Crystal record: HfSiGe2 (Amm2)

HfSiGe2 was modelled from SnSiGe2 (Amm2; itself made from Si by substitution) by replacing Sn by Hf.

VASP relaxed the cell in r2SCAN, with PBE PAW potentials (Si, Ge_d, Hf_pv), a 500 eV cutoff, Gaussian smearing of 0.1 eV. That geometry also served for the hybrid HSE06 (VASP). A copy was also relaxed with PBEsol (VASP).

Computing times, on virtual CPUs of a shared Intel Xeon server
Method | k-points | One run
r2SCAN (VASP) | 9×6×6 | not given
r2SCAN (GPAW) | 9×6×6 | 3.6 min on 6 CPUs
PBEsol (VASP) | 9×6×6 | not given
r2SCAN+rVV10 (VASP) | 9×6×6 | not given
HSE06 (VASP) | 10×6×6 | not given
M06-SX (VASP) | 5×3×3 | not given
One run is the wall time to compute the 8-atom cell from scratch, at fixed geometry with those k-points, plus any analysis of its bands, orbitals and charges, which differs between methods. HSE06 (VASP) takes its exact exchange from every second k-point along each axis.

An atom moved by 1.0 Å as the cell relaxed, so its bonds may not be those that it was built with. The cell's proportions changed by 58% as it relaxed. A machine-learned potential finds that this structure, once disturbed, distorts and gains at least 267 meV per atom. HSE06 tends to make a metal's bands too wide and its moments too large, so a GGA is often nearer to measurement. The density of states is a broadened average over interpolated bands, and can be 20% or more from the value at the Fermi level itself.

The crystal is orthorhombic (Amm2). Its primitive cell in POSCAR format:
HfSiGe2
1.0
2.9915 0 0
0 4.6902 6.2109
0 -4.6902 6.2109
Si Ge Hf
2 4 2
Direct
0.5 0.1419 0.5647
0.5 0.5647 0.1419
0 0.6374 0.6374
0 0.3015 0.7285
0 0.7285 0.3015
0.5 0.2431 0.2431
0 0.0534 0.0534
0.5 0.8295 0.8295

At 0 K, the machine-learned potential PET-OMat-S finds it unstable, with imaginary vibration at the zone centre (down to 78i cm⁻¹). In r2SCAN it is unstable against its elements.

Property | r2SCAN | HSE06 | PBEsol
Formation energy (eV/atom) | 0.316 | n/a | 0.239
Volume per atom (Å³) | 21.79 | n/a | 21.22
Density of states at E_F (states/eV per atom) | 0.45 | 0.35 | 0.46

It has no band gap in r2SCAN. It has none in HSE06 either. MS1 in the program VASP has no result, as its relaxation didn't settle in 14 steps.